Computed properties of Ca3Hf2ZrN6 (C2/m)

This crystal was modelled from CaHfN2 (R-3m) by replacing 33.3% of the Hf by Zr in an ordered pattern.

How was it computed?
The geometry is from HSE06 (our DFT code, 420 eV cutoff) under symmetry constraints. Single-point runs followed with r2SCAN+SOC (our DFT code) and the hybrid DD-RSH-CAM+SOC (our DFT code). Values from r2SCAN (our DFT code) follow a separate relaxation.

Computing times, on virtual CPUs of a shared AMD EPYC server
Method | k-points | One run
HSE06 (our DFT code) | 6×6×5 | 2.2 min on 4 CPUs
r2SCAN (our DFT code) | 6×6×5 | 84 s on 1 CPU
r2SCAN+SOC (our DFT code) | 6×6×5 | 2.3 min on 4 CPUs
DD-RSH-CAM+SOC (our DFT code) | 3×3×3 | 5.8 min on 2 CPUs
One run is the wall time to compute the 12-atom cell from scratch, at fixed geometry with those k-points, plus any analysis of its bands, orbitals and charges, which differs between methods. One run of DD-RSH-CAM+SOC (our DFT code) leaves out the run for its permittivity.

DD-RSH-CAM is a range-separated dielectric-dependent hybrid on PBE, with full exact exchange at short range and a share 1/ε∞ at long range. Its range is here the published mean, and isn't fitted. By the cell's electronic permittivity in r2SCAN, 1/ε∞ is 12.1%.

Where are the atoms?
{"space_group": "C2/m (No. 12)", "abc_angstrom": [5.691, 9.857, 5.899], "angles": [90, 108.76, 90], "sites": [["N", "8j", 0.2616, 0.1674, 0.287], ["N", "4i", 0.2363, 0, 0.7131], ["Ca", "2a", 0, 0, 0], ["Ca", "4g", 0, 0.3333, 0], ["Zr", "2d", 0, 0.5, 0.5], ["Hf", "4h", 0, 0.1667, 0.5]]}

Ca has 6 N at 2.48 to 2.49 Å; Hf has 6 N at 2.24 Å; Zr has 6 N at 2.25 Å.

What is known of its stability?
At 0 K, HSE06 finds no imaginary vibration at the zone centre.

What does the calculation predict?
Property | Method and value
Band gap (eV) | HSE06 gives 1.43, r2SCAN gives 0.85, r2SCAN+SOC gives 0.81, DD-RSH-CAM+SOC gives 1.57
Formation energy (eV/atom) | HSE06 gives −1.630, r2SCAN gives −1.802
Volume per atom (Å³) | HSE06 gives 13.05, r2SCAN gives 13.09
Harmonic-mean hole mass (m_e) | r2SCAN gives 0.40, r2SCAN+SOC gives 0.42

In HSE06 the gap is indirect. SOGGA typically makes a semiconductor's gap 1.2 eV too narrow. SOGGA in the program VASP disagrees on the band gap, giving 0.35 eV. Local-orbital LDA in the program GPAW disagrees on the band gap, giving 0.36 eV.